Trigonal Pd5Ge from first principles

This crystal was modelled from Pd5Sn (R32) by replacing Sn by Ge.

Method
We optimised the atoms and lattice with plane-wave r2SCAN in our DFT code, keeping the symmetry. For comparison we relaxed it with the hybrid HSE06 (our DFT code), PBEsol (our DFT code) and the machine-learned potential PET-OMat-S.

Computing times, on virtual CPUs of a shared AMD EPYC server
Method | k-points | One run
r2SCAN (our DFT code) | 9×9×9 | 78 s on 1 CPU
PBEsol (our DFT code) | 9×9×9 | 40 s on 1 CPU
SCAN+rVV10 (VASP) | 9×9×9 | not given
r2SCAN+SOC (our DFT code) | 9×9×9 | 2.1 min on 2 CPUs
HSE06 (our DFT code) | 7×7×7 | 1.9 min on 4 CPUs
PET-OMat-S | n/a | under 1 s on 1 CPU
PBEsol+DMFT (w2dynamics) | 10×10×10 | not given
One run is the wall time to compute the 6-atom cell from scratch, at fixed geometry with those k-points, plus any analysis of its bands, orbitals and charges, which differs between methods. DMFT's k-points and times are for primitive cells, which can have fewer atoms, and one run covers its bands and all the iterations of its loop.

A machine-learned potential finds that this structure, once disturbed, distorts and gains at least 56 meV per atom. HSE06 tends to make a metal's bands too wide and its moments too large, so a GGA is often nearer to measurement. The density of states is a broadened average over interpolated bands, and can be 20% or more from the value at the Fermi level itself.

Structure
The crystal is trigonal (R32). Its primitive cell in extended XYZ format, in Å:
6
Lattice="2.3725 1.3698 4.5546 -2.3725 1.3698 4.5546 0 -2.7395 4.5546" pbc="T T T"
Pd 0 0 2.253
Pd 0 0 11.411
Pd 0.774 1.37 4.555
Pd -1.573 -0.015 4.555
Pd 0.799 -1.355 4.555
Ge 0 0 6.832

Properties
Property | Method and value
Formation energy (eV/atom) | r2SCAN gives −0.229, HSE06 gives −0.345, PBEsol gives −0.260, PET-OMat-S gives −0.239
Volume per atom (Å³) | r2SCAN gives 14.80, HSE06 gives 14.77, PBEsol gives 14.48, PET-OMat-S gives 15.24
Density of states at E_F (states/eV per atom) | r2SCAN gives 0.69, HSE06 gives 0.48, PBEsol gives 0.75
Highest phonon at Γ (cm⁻¹) | r2SCAN gives 221, HSE06 gives 225, PBEsol gives 230, PET-OMat-S gives 206

It has no band gap in r2SCAN, and the states at the Fermi level are mainly Pd d. It has none in HSE06 either. Dynamical mean-field theory (PBEsol+DMFT in w2dynamics; U = 5.1 eV and J = 0.7 eV on Pd d) describes the paramagnet at 600 K. Such results depend on U and J. The paramagnet is a Fermi liquid. It has a mass enhancement of 1.1 and no large unscreened d moment.

Stability
At 0 K, r2SCAN finds no imaginary vibration at the zone centre, though PBEsol finds it unstable against strain.